Relaxed structures: Sc3PS2

In Sc3PS2, every S atom was replaced by O, Se or Te. Each began in the structure of Sc3PS2, and the atoms and the lattice relaxed within its symmetry.

Sc3PS2 (C2/c), relaxed in r2SCAN (VASP):
{"group": "C2/c", "cell": {"a": 6.445, "b": 11.153, "c": 6.439, "beta": 109.61}, "sites": [["P", "4e", 0, 0.4149, 0.75], ["S", "4e", 0, 0.0831, 0.75], ["S", "4e", 0, 0.2484, 0.25], ["Sc", "4c", 0.25, 0.25, 0], ["Sc", "8f", 0.2399, 0.4202, 0.5014]]}

Sc3PS2 (C2/c), relaxed in PBEsol (VASP):
{"group": "C2/c", "cell": {"a": 6.359, "b": 11.014, "c": 6.356, "beta": 109.56}, "sites": [["P", "4e", 0, 0.0846, 0.75], ["S", "4e", 0, 0.2512, 0.25], ["S", "4e", 0, 0.4168, 0.75], ["Sc", "4c", 0.25, 0.25, 0], ["Sc", "8f", 0.2428, 0.0809, 0.5011]]}

Sc3PO2 (C2/c), relaxed in PBEsol (VASP):
{"group": "C2/c", "cell": {"a": 5.778, "b": 10.097, "c": 5.758, "beta": 108.44}, "sites": [["O", "4e", 0, 0.2508, 0.25], ["O", "4e", 0, 0.4147, 0.75], ["P", "4e", 0, 0.076, 0.75], ["Sc", "4c", 0.25, 0.25, 0], ["Sc", "8f", 0.2213, 0.4051, 0.5025]]}

Sc3PSe2 (C2/c), relaxed in PBEsol (VASP):
{"group": "C2/c", "cell": {"a": 6.595, "b": 11.342, "c": 6.545, "beta": 109.72}, "sites": [["P", "4e", 0, 0.4121, 0.75], ["Sc", "4c", 0.25, 0.25, 0], ["Sc", "8f", 0.2248, 0.4244, 0.4985], ["Se", "4e", 0, 0.0819, 0.75], ["Se", "4e", 0, 0.2447, 0.25]]}

Sc3PTe2 (C2/c), relaxed in PBEsol (VASP):
{"group": "C2/c", "cell": {"a": 7.029, "b": 11.874, "c": 6.809, "beta": 109.82}, "sites": [["P", "4e", 0, 0.0922, 0.75], ["Sc", "4c", 0.25, 0.25, 0], ["Sc", "8f", 0.1987, 0.0696, 0.4908], ["Te", "4e", 0, 0.2634, 0.25], ["Te", "4e", 0, 0.4219, 0.75]]}

Sc3PSe2 (C2/c), held on the lattice of Sc3PS2, relaxed in r2SCAN (VASP):
{"group": "C2/c", "cell": {"a": 6.446, "b": 11.154, "c": 6.439, "beta": 109.61}, "sites": [["P", "4e", 0, 0.0879, 0.75], ["Sc", "4c", 0.25, 0.25, 0], ["Sc", "8f", 0.2268, 0.0762, 0.4979], ["Se", "4e", 0, 0.2554, 0.25], ["Se", "4e", 0, 0.418, 0.75]]}

Sc3PSe2 (C2/c), held on the lattice of Sc3PS2, relaxed in PBEsol (VASP):
{"group": "C2/c", "cell": {"a": 6.358, "b": 11.014, "c": 6.357, "beta": 109.56}, "sites": [["P", "4e", 0, 0.412, 0.75], ["Sc", "4c", 0.25, 0.25, 0], ["Sc", "8f", 0.2282, 0.4231, 0.4968], ["Se", "4e", 0, 0.0818, 0.75], ["Se", "4e", 0, 0.2442, 0.25]]}
